Relaxed structures: LaCu2O4

In LaCu2O4, a fraction x of the La atoms was replaced by Y. Every composition used one cell of 14 atoms with 2 of these sites, and the atoms and the lattice relaxed.

LaYCu4O8 (I-4), spin-polarized, relaxed in PBEsol (VASP):
{"group": "I-4", "cell": {"a": 5.723, "c": 9.63}, "sites": [["Cu", "8g", 0.0062, 0.7541, 0.625], ["La", "2a", 0, 0, 0], ["O", "8g", 0.1305, 0.2876, 0.447], ["O", "8g", 0.1595, 0.7812, 0.7982], ["Y", "2c", 0, 0.5, 0.25]]}
